Relaxed structures: AlB3P2As2

Films of AlB3P2As2 with (11-20) faces were cut to different thicknesses. Each has the bulk's composition, and bare surfaces. Indices refer to the conventional cell of the ordered crystal (R3m). The in-plane lattice was held at the bulk's, and all atoms relaxed.

The (11-20) surface of AlB3P2As2 (R3m), 3.4 Å film, relaxed in LDA (Quantum ESPRESSO):
16
Lattice="11.5766 -0.0011 0 -1.0041 5.8208 0 0 0 14.7065" pbc="T T F"
P 9.371 2.634 5.999
As 5.701 4.432 6.428
As 0.627 1.067 6.516
P 2.682 5.686 6.782
B 11.014 2.632 6.938
B 5.514 0.027 7.21
B 2.51 1.242 7.21
Al 8.017 4.104 7.175
Al 8.519 1.193 7.531
B 5.012 2.937 7.497
B 2.008 4.152 7.497
B 10.512 5.542 7.768
P 3.184 2.776 7.925
As 0.125 3.977 8.19
As 6.203 1.522 8.278
P 8.869 5.544 8.707

The (11-20) surface of AlB3P2As2 (R3m), 5.1 Å film, relaxed in LDA (Quantum ESPRESSO):
24
Lattice="11.5766 -0.0011 0 -1.0041 5.8208 0 0 0 16.4131" pbc="T T F"
P 9.366 2.553 6.065
As 5.463 3.983 6.336
As 0.672 1.108 6.375
Al 7.881 4.234 6.647
P 2.604 5.544 6.562
B 11.076 2.721 6.835
B 4.462 5.639 6.945
B 2.572 1.281 7.055
B 0.188 0.094 8.207
As 6.193 1.25 8.207
Al 8.669 1.773 8.207
P 3.173 2.703 8.207
B 5.089 3.019 8.207
As 0.155 4.094 8.207
B 2.213 4.42 8.207
P 8.85 5.632 8.207
B 2.572 1.281 9.358
B 4.462 5.639 9.468
B 11.076 2.721 9.578
Al 7.881 4.234 9.766
P 2.604 5.544 9.851
As 0.672 1.108 10.038
As 5.463 3.983 10.077
P 9.366 2.553 10.348

The (11-20) surface of AlB3P2As2 (R3m), 6.8 Å film, relaxed in LDA (Quantum ESPRESSO):
32
Lattice="11.5766 -0.0011 0 -1.0041 5.8208 0 0 0 18.1196" pbc="T T F"
P 9.403 2.533 5.915
As 5.438 3.983 6.389
As 0.674 1.094 6.459
Al 7.891 4.165 6.608
P 2.587 5.537 6.689
B 11.071 2.725 6.812
B 4.45 5.657 6.979
B 2.583 1.305 7.111
Al 8.599 1.631 7.94
B 0.118 0.015 8.195
As 6.165 1.235 8.198
B 5.086 2.99 8.226
As 0.114 4.035 8.214
P 8.791 5.532 8.192
P 3.161 2.66 8.276
B 2.159 4.372 8.258
P 2.659 5.57 9.844
B 5.588 0.079 9.894
As 0.616 1.125 9.905
B 2.661 1.462 9.861
P 9.293 2.622 9.927
B -0.384 2.926 9.925
As 5.663 4.145 9.922
Al 8.097 4.541 10.18
B 2.081 4.215 11.008
B 4.952 2.747 11.141
B 10.569 5.636 11.307
P 3.089 2.626 11.43
Al 8.393 1.254 11.512
As 5.94 1.072 11.73
As 0.172 4.004 11.661
P 8.901 5.444 12.205

The (11-20) surface of AlB3P2As2 (R3m), 8.5 Å film, relaxed in LDA (Quantum ESPRESSO):
40
Lattice="11.5766 -0.0011 0 -1.0041 5.8208 0 0 0 19.8262" pbc="T T F"
P 9.416 2.504 5.9
As 0.688 1.106 6.421
As 5.424 3.947 6.384
Al 7.891 4.135 6.536
P 2.562 5.505 6.68
B 11.078 2.728 6.811
B 4.421 5.612 6.985
B 2.572 1.285 7.126
Al 8.576 1.613 7.936
P 8.822 5.546 8.045
B 0.149 0.046 8.198
As 6.136 1.2 8.206
B 5.062 2.97 8.233
As 0.123 4.048 8.221
P 3.152 2.642 8.313
B 2.174 4.385 8.306
B 5.583 0.035 9.913
As 0.62 1.128 9.913
B 2.68 1.48 9.913
P 9.26 2.597 9.913
B -0.41 2.941 9.913
As 5.594 4.05 9.913
Al 7.994 4.498 9.913
P 2.625 5.495 9.913
P 3.152 2.642 11.513
B 2.174 4.385 11.52
B 0.149 0.046 11.629
As 6.136 1.2 11.62
B 5.062 2.97 11.593
As 0.123 4.048 11.605
P 8.822 5.546 11.781
Al 8.576 1.613 11.89
B 2.572 1.285 12.7
B 4.421 5.612 12.842
B 11.078 2.728 13.016
P 2.562 5.505 13.146
Al 7.891 4.135 13.291
As 0.688 1.106 13.405
As 5.424 3.947 13.442
P 9.416 2.504 13.926
